Relaxed structures: BeCdSn2As4

In BeCdSn2As4, a fraction x of the As atoms was replaced by Sb. Every composition used one cell of 8 atoms with 4 of these sites, and the atoms and the lattice relaxed.

BeCdSn2As4 (I-42m), relaxed in HSE06:
{"group": "I-42m", "cell": {"a": 5.893, "c": 11.494}, "sites": [["As", "8i", 0.224, 0.224, 0.888], ["Be", "2a", 0, 0, 0], ["Cd", "2b", 0, 0, 0.5], ["Sn", "4d", 0, 0.5, 0.25]]}

BeCdSn2SbAs3 (Cm), relaxed in PBEsol:
{"group": "Cm", "cell": {"a": 8.477, "b": 8.475, "c": 7.156, "beta": 125.8}, "sites": [["As", "2a", 0.1112, 0, 0.7747], ["As", "4b", 0.1105, 0.2257, 0.2187], ["Be", "2a", 0.0213, 0, 0.0136], ["Cd", "2a", 0.4881, 0, 0.0051], ["Sb", "2a", 0.169, 0.5, 0.787], ["Sn", "4b", 0.4947, 0.2593, 0.4912]]}

BeCdSn2SbAs3 (Cm), relaxed in HSE06:
{"group": "Cm", "cell": {"a": 8.489, "b": 8.505, "c": 7.194, "beta": 125.6}, "sites": [["As", "2a", 0.1092, 0, 0.7706], ["As", "4b", 0.1127, 0.2251, 0.2226], ["Be", "2a", 0.0202, 0, 0.0125], ["Cd", "2a", 0.4885, 0, 0.0055], ["Sb", "2a", 0.1669, 0.5, 0.7828], ["Sn", "4b", 0.4949, 0.2591, 0.4917]]}

BeCdSn2Sb2As2 (Fmm2), relaxed in PBEsol:
{"group": "Fmm2", "cell": {"a": 8.621, "b": 8.633, "c": 11.858}, "sites": [["As", "8d", 0.2267, 0, 0.891], ["Be", "4a", 0, 0, 0.9859], ["Cd", "4a", 0, 0, 0.4948], ["Sb", "8c", 0, 0.2237, 0.1096], ["Sn", "8b", 0.25, 0.25, 0.2591]]}

BeCdSn2Sb2As2 (Fmm2), relaxed in HSE06:
{"group": "Fmm2", "cell": {"a": 8.641, "b": 8.664, "c": 11.943}, "sites": [["As", "8c", 0, 0.2259, 0.1109], ["Be", "4a", 0, 0, 0.0129], ["Cd", "4a", 0, 0, 0.5057], ["Sb", "8d", 0.2242, 0, 0.8884], ["Sn", "8b", 0.25, 0.25, 0.2414]]}

BeCdSn2Sb3As (Cm), relaxed in PBEsol:
{"group": "Cm", "cell": {"a": 8.782, "b": 8.788, "c": 7.427, "beta": 125.79}, "sites": [["As", "2a", 0.1149, 0, 0.7761], ["Be", "2a", 0.0078, 0, 0.9858], ["Cd", "2a", 0.4824, 0, 0.9949], ["Sb", "2a", 0.1666, 0.5, 0.788], ["Sb", "4b", 0.1105, 0.2257, 0.2184], ["Sn", "4b", 0.0036, 0.24, 0.5092]]}

BeCdSn2Sb3As (Cm), relaxed in HSE06:
{"group": "Cm", "cell": {"a": 8.816, "b": 8.807, "c": 7.47, "beta": 125.65}, "sites": [["As", "2a", 0.1126, 0, 0.7725], ["Be", "2a", 0.008, 0, 0.9867], ["Cd", "2a", 0.4824, 0, 0.9945], ["Sb", "2a", 0.1653, 0.5, 0.7843], ["Sb", "4b", 0.1125, 0.2257, 0.2223], ["Sn", "4b", 0.0034, 0.2401, 0.5088]]}

BeCdSn2Sb4 (I-42m), relaxed in PBEsol:
{"group": "I-42m", "cell": {"a": 6.317, "c": 12.289}, "sites": [["Be", "2a", 0, 0, 0], ["Cd", "2b", 0, 0, 0.5], ["Sb", "8i", 0.2272, 0.2272, 0.8909], ["Sn", "4d", 0, 0.5, 0.25]]}

BeCdSn2Sb4 (I-42m), relaxed in HSE06:
{"group": "I-42m", "cell": {"a": 6.339, "c": 12.378}, "sites": [["Be", "2a", 0, 0, 0], ["Cd", "2b", 0, 0, 0.5], ["Sb", "8i", 0.2269, 0.2269, 0.8891], ["Sn", "4d", 0, 0.5, 0.25]]}
